Relaxed structures: Cs2BeO2

One point defect at a time was put into Cs2BeO2: O vacancy (next to 2 Be); Cs vacancy (5-fold site); H interstitial. The perfect cell has 30 atoms. Its lattice was held, and the atoms relaxed.

Cs2BeO2 (C2/m), relaxed in r2SCAN (VASP):
{"group": "C2/m", "cell": {"a": 12.469, "b": 5.934, "c": 8.663, "beta": 133.91}, "sites": [["Be", "4i", 0.0285, 0.5, 0.4143], ["Cs", "4i", 0.1219, 0, 0.3034], ["Cs", "4i", 0.2206, 0.5, 0.1217], ["O", "4i", 0.0749, 0.5, 0.2942], ["O", "4i", 0.132, 0.5, 0.6693]]}

Cs2BeO2 (C2/m), relaxed in PBEsol (Quantum ESPRESSO):
{"group": "C2/m", "cell": {"a": 12.322, "b": 5.859, "c": 8.555, "beta": 133.92}, "sites": [["Be", "4i", 0.0292, 0.5, 0.414], ["Cs", "4i", 0.1235, 0, 0.304], ["Cs", "4i", 0.2185, 0.5, 0.1185], ["O", "4i", 0.0769, 0.5, 0.2921], ["O", "4i", 0.1341, 0.5, 0.6725]]}

A neutral O vacancy (next to 2 Be) in Cs2BeO2 (C2/m), 30-atom cell, relaxed in r2SCAN (VASP):
29
Lattice="-5.9613 0 6.2863 6.5072 0 6.1937 6.2342 8.9016 -0.0463" pbc="T T T"
Cs 1.968 3.117 0.617
O 5.426 5.941 1.696
O 2.631 5.908 1.929
Cs -0.402 0 2.129
Be 4.127 5.968 2.451
Be 2.385 5.993 3.515
Be 2.399 0 3.978
O 3.886 6.096 4.035
Cs 0.578 3.014 4.242
Cs 6.812 5.887 4.195
O 1.081 5.968 4.256
O 3.879 0 4.36
O 1.095 0 4.651
Cs 4.477 2.992 5.37
Cs -1.674 0 5.624
Cs 2.241 5.785 6.857
Cs 2.321 0 7.244
O 5.699 2.961 7.936
Cs -0.052 2.929 8.036
Cs 6.182 5.973 7.99
O 2.904 2.993 8.169
O -0.528 0 8.342
Be 4.4 2.934 8.691
Be -1.773 0 9.12
Be 2.658 2.909 9.755
O 4.159 2.806 10.275
O 1.354 2.934 10.496
Cs 0.898 0 10.853
Cs 4.75 5.91 11.61

A neutral O vacancy (next to 2 Be) in Cs2BeO2 (C2/m), 30-atom cell, relaxed in PBEsol (Quantum ESPRESSO):
29
Lattice="-5.8895 0 6.2048 6.4325 0 6.1169 6.161 8.7882 -0.0439" pbc="T T T"
Cs 1.946 3.067 0.609
O 5.393 5.875 1.666
O 2.588 5.827 1.896
Cs -0.377 0 2.091
Be 4.086 5.891 2.425
Be 2.348 5.908 3.485
Be 2.364 0 3.904
O 3.85 6.005 4.012
Cs 6.718 5.818 4.145
Cs 0.557 2.971 4.189
O 1.034 5.884 4.23
O 3.849 0 4.307
O 1.054 0 4.588
Cs 4.428 2.96 5.323
Cs -1.652 0 5.546
Cs 2.217 5.721 6.77
Cs 2.295 0 7.115
O 5.665 2.913 7.827
Cs -0.033 2.897 7.948
Cs 6.128 5.891 7.904
O 2.86 2.961 8.057
O -0.486 0 8.198
Be 4.358 2.897 8.586
Be -1.746 0 8.974
Be 2.619 2.881 9.646
O 4.121 2.783 10.173
O 1.306 2.904 10.391
Cs 0.873 0 10.688
Cs 4.7 5.829 11.484

A neutral Cs vacancy (5-fold site) in Cs2BeO2 (C2/m), 30-atom cell, spin-polarized, relaxed in r2SCAN (VASP):
29
Lattice="-5.9613 0 6.2863 6.5072 0 6.1937 6.2342 8.9016 -0.0463" pbc="T T T"
Cs 1.931 2.786 0.742
O 5.368 5.79 1.744
O 2.595 5.866 2.014
Be 4.091 5.903 2.519
Be 2.368 5.945 3.601
Be 2.417 0 3.709
O 3.869 6.01 4.11
Cs 6.803 5.986 4.142
O 3.916 0 4.234
Cs 0.569 2.916 4.188
O 1.068 5.949 4.35
O 1.216 0 4.609
Cs -1.633 0 5.345
Cs 4.441 3.069 5.418
Cs 2.204 6.116 6.982
Cs 2.568 0 7.193
Cs 0.007 2.898 8.031
O 5.641 3.111 7.984
Cs 6.241 6.004 7.985
O -0.539 0 8.183
O 2.868 3.035 8.254
O -3.327 0 8.429
Be 4.364 2.999 8.759
Be -1.834 0 8.927
Be 2.641 2.956 9.841
O 4.142 2.891 10.35
O 1.341 2.952 10.59
Cs 0.756 0 10.954
Cs 4.714 5.833 11.658

A neutral Cs vacancy (5-fold site) in Cs2BeO2 (C2/m), 30-atom cell, spin-polarized, relaxed in PBEsol (Quantum ESPRESSO):
29
Lattice="-5.8895 0 6.2048 6.4325 0 6.1169 6.161 8.7882 -0.0439" pbc="T T T"
Cs 1.898 2.721 0.734
O 5.34 5.701 1.72
O 2.558 5.82 1.984
Be 4.055 5.827 2.499
Be 2.379 0 3.637
Be 2.336 5.867 3.573
Cs 0.552 2.863 4.14
O 3.837 5.913 4.091
Cs 6.713 5.926 4.097
O 3.883 0 4.171
O 1.025 5.863 4.325
O 1.16 0 4.53
Cs -1.604 0 5.299
Cs 4.395 3.032 5.382
Cs 2.169 6.067 6.895
Cs 2.489 0 7.036
O 5.611 3.087 7.881
Cs 6.183 5.928 7.912
O -0.48 0 8.037
Cs 0.022 2.861 7.956
O 2.83 2.969 8.145
O -3.282 0 8.267
Be 4.326 2.961 8.66
Be -1.79 0 8.782
Be 2.608 2.921 9.734
O 4.109 2.875 10.252
O 1.297 2.925 10.486
Cs 0.74 0 10.75
Cs 4.666 5.756 11.543

A neutral H interstitial in Cs2BeO2 (C2/m), 30-atom cell, spin-polarized, relaxed in r2SCAN (VASP):
31
Lattice="-5.9613 0 6.2863 6.5072 0 6.1937 6.2342 8.9016 -0.0463" pbc="T T T"
Cs 2.064 2.949 0.74
Cs -0.292 0.013 1.837
O 5.421 5.973 1.808
O 2.621 5.823 2.037
Be 4.12 5.902 2.556
Be 2.389 5.908 3.631
Be 2.248 0.013 3.729
O 3.889 5.866 4.144
O 3.744 0.013 4.314
Cs 6.793 5.957 4.335
O 0.938 0.013 4.414
Cs 0.559 2.971 4.381
O 1.099 5.995 4.396
Cs -1.976 0.013 5.003
Cs 4.477 3.015 5.473
Cs 2.35 0.013 6.989
Cs 2.337 5.98 6.98
H -0.638 0.013 7.441
O 5.694 2.956 8.048
Cs 6.244 5.839 8.12
Cs 0.01 3.09 8.166
O 2.894 3.105 8.277
O -3.376 0.013 8.433
O -0.58 0.013 8.427
Be 4.393 3.027 8.796
Be -1.982 0.013 9.068
Be 2.662 3.021 9.871
O 4.162 3.063 10.384
O 1.372 2.934 10.636
Cs 0.825 0.013 10.798
Cs 4.75 5.914 11.713

A neutral H interstitial in Cs2BeO2 (C2/m), 30-atom cell, spin-polarized, relaxed in PBEsol (Quantum ESPRESSO) (doubtful):
31
Lattice="-5.8895 0 6.2048 6.4325 0 6.1169 6.161 8.7882 -0.0439" pbc="T T T"
Cs 2.019 2.924 0.706
O 5.417 5.882 1.755
Cs -0.286 0.013 1.875
O 2.604 5.824 1.976
Be 4.104 5.868 2.506
Be 2.37 5.903 3.571
Be 2.183 0.013 3.748
O 3.874 5.896 4.097
O 3.694 0.013 4.293
Cs 0.572 2.954 4.296
Cs 6.733 5.861 4.252
O 1.067 5.964 4.334
O 0.871 0.013 4.475
Cs -1.968 0.013 5.001
Cs 4.437 3.007 5.412
Cs 2.363 0.013 6.941
Cs 2.291 5.89 6.866
H -0.637 0.013 7.286
O 5.688 2.933 7.916
Cs 0.041 3.048 8.05
Cs 6.202 5.766 8.006
O 2.876 2.99 8.137
O -0.592 0.013 8.277
O -3.416 0.013 8.353
Be 4.376 2.947 8.667
Be -1.999 0.013 8.95
Be 2.642 2.911 9.731
O 4.145 2.919 10.258
O 1.339 2.851 10.495
Cs 0.737 0.013 10.684
Cs 4.708 5.808 11.573
